Relaxed structures: GaAlN2

In GaAlN2, every Ga atom was replaced by B, Sc or In. Each began in the structure of GaAlN2, and the atoms and the lattice relaxed within its symmetry.

GaAlN2 (Pca21), relaxed in LDA (CP2K):
{"group": "Pca2_1", "cell": {"a": 5.405, "b": 6.242, "c": 5.064}, "sites": [["Al", "4a", 0.0851, 0.1214, 0.4997], ["Ga", "4a", 0.0814, 0.6288, 0.4983], ["N", "4a", 0.0776, 0.6316, 0.1149], ["N", "4a", 0.0891, 0.1174, 0.1271]]}

BAlN2 (Pca21), relaxed in r2SCAN (VASP):
{"group": "Pca2_1", "cell": {"a": 4.81, "b": 5.879, "c": 4.444}, "sites": [["Al", "4a", 0.0729, 0.1444, 0.5117], ["B", "4a", 0.0893, 0.6056, 0.5008], ["N", "4a", 0.0448, 0.1549, 0.0892], ["N", "4a", 0.1046, 0.5887, 0.1383]]}

BAlN2 (Pca21), relaxed in PBEsol (Quantum ESPRESSO):
{"group": "Pca2_1", "cell": {"a": 4.792, "b": 5.923, "c": 4.411}, "sites": [["Al", "4a", 0.0706, 0.145, 0.516], ["B", "4a", 0.0901, 0.6041, 0.4998], ["N", "4a", 0.0414, 0.1565, 0.086], ["N", "4a", 0.1052, 0.5861, 0.1381]]}

BAlN2 (Pca21), relaxed in LDA (CP2K):
{"group": "Pca2_1", "cell": {"a": 4.762, "b": 5.845, "c": 4.398}, "sites": [["Al", "4a", 0.0723, 0.1443, 0.5133], ["B", "4a", 0.0899, 0.605, 0.5002], ["N", "4a", 0.0435, 0.1557, 0.0884], ["N", "4a", 0.1046, 0.5878, 0.1381]]}

ScAlN2 (Pca21), relaxed in r2SCAN (VASP):
{"group": "Pca2_1", "cell": {"a": 5.707, "b": 7.001, "c": 4.765}, "sites": [["Al", "4a", 0.0845, 0.1104, 0.5096], ["N", "4a", 0.0613, 0.6456, 0.0734], ["N", "4a", 0.0996, 0.0987, 0.116], ["Sc", "4a", 0.0689, 0.6402, 0.5409]]}

ScAlN2 (Pca21), relaxed in PBEsol (Quantum ESPRESSO):
{"group": "Pca2_1", "cell": {"a": 5.768, "b": 7.033, "c": 4.595}, "sites": [["Al", "4a", 0.0837, 0.1125, 0.5189], ["N", "4a", 0.0649, 0.6431, 0.0679], ["N", "4a", 0.0975, 0.1023, 0.1034], ["Sc", "4a", 0.0698, 0.6388, 0.5498]]}

ScAlN2 (Pca21), relaxed in LDA (CP2K):
{"group": "Pca2_1", "cell": {"a": 5.705, "b": 6.993, "c": 4.547}, "sites": [["Al", "4a", 0.0836, 0.1121, 0.5189], ["N", "4a", 0.0642, 0.6435, 0.0671], ["N", "4a", 0.0976, 0.1017, 0.1033], ["Sc", "4a", 0.0689, 0.639, 0.5507]]}

InAlN2 (Pca21), relaxed in r2SCAN (VASP):
{"group": "Pca2_1", "cell": {"a": 5.691, "b": 6.758, "c": 5.272}, "sites": [["Al", "4a", 0.0877, 0.1111, 0.5017], ["In", "4a", 0.0733, 0.6418, 0.5057], ["N", "4a", 0.0558, 0.6488, 0.0933], ["N", "4a", 0.1038, 0.0939, 0.1394]]}

InAlN2 (Pca21), relaxed in PBEsol (Quantum ESPRESSO):
{"group": "Pca2_1", "cell": {"a": 5.694, "b": 6.74, "c": 5.284}, "sites": [["Al", "4a", 0.0877, 0.1115, 0.5014], ["In", "4a", 0.0738, 0.6415, 0.5046], ["N", "4a", 0.0571, 0.6479, 0.0948], ["N", "4a", 0.1035, 0.0948, 0.1393]]}

InAlN2 (Pca21), relaxed in LDA (CP2K):
{"group": "Pca2_1", "cell": {"a": 5.646, "b": 6.686, "c": 5.254}, "sites": [["Al", "4a", 0.088, 0.1112, 0.5014], ["In", "4a", 0.0736, 0.6421, 0.504], ["N", "4a", 0.0564, 0.6484, 0.0945], ["N", "4a", 0.1038, 0.0941, 0.1401]]}

InAlN2 (Pca21), held on the lattice of GaAlN2, relaxed in r2SCAN (VASP):
{"group": "Pca2_1", "cell": {"a": 5.447, "b": 6.291, "c": 5.091}, "sites": [["Al", "4a", 0.0873, 0.1114, 0.5017], ["In", "4a", 0.0724, 0.6475, 0.501], ["N", "4a", 0.0585, 0.6456, 0.0913], ["N", "4a", 0.1102, 0.0898, 0.146]]}

InAlN2 (Pca21), held on the lattice of GaAlN2, relaxed in PBEsol (Quantum ESPRESSO):
{"group": "Pca2_1", "cell": {"a": 5.448, "b": 6.292, "c": 5.093}, "sites": [["Al", "4a", 0.087, 0.1119, 0.5015], ["In", "4a", 0.0724, 0.6476, 0.5005], ["N", "4a", 0.0596, 0.6446, 0.0922], ["N", "4a", 0.1101, 0.0903, 0.1458]]}

InAlN2 (Pca21), held on the lattice of GaAlN2, relaxed in LDA (CP2K):
{"group": "Pca2_1", "cell": {"a": 5.405, "b": 6.242, "c": 5.064}, "sites": [["Al", "4a", 0.0874, 0.1114, 0.5018], ["In", "4a", 0.0721, 0.6489, 0.4998], ["N", "4a", 0.0581, 0.6454, 0.0911], ["N", "4a", 0.1108, 0.0888, 0.1473]]}
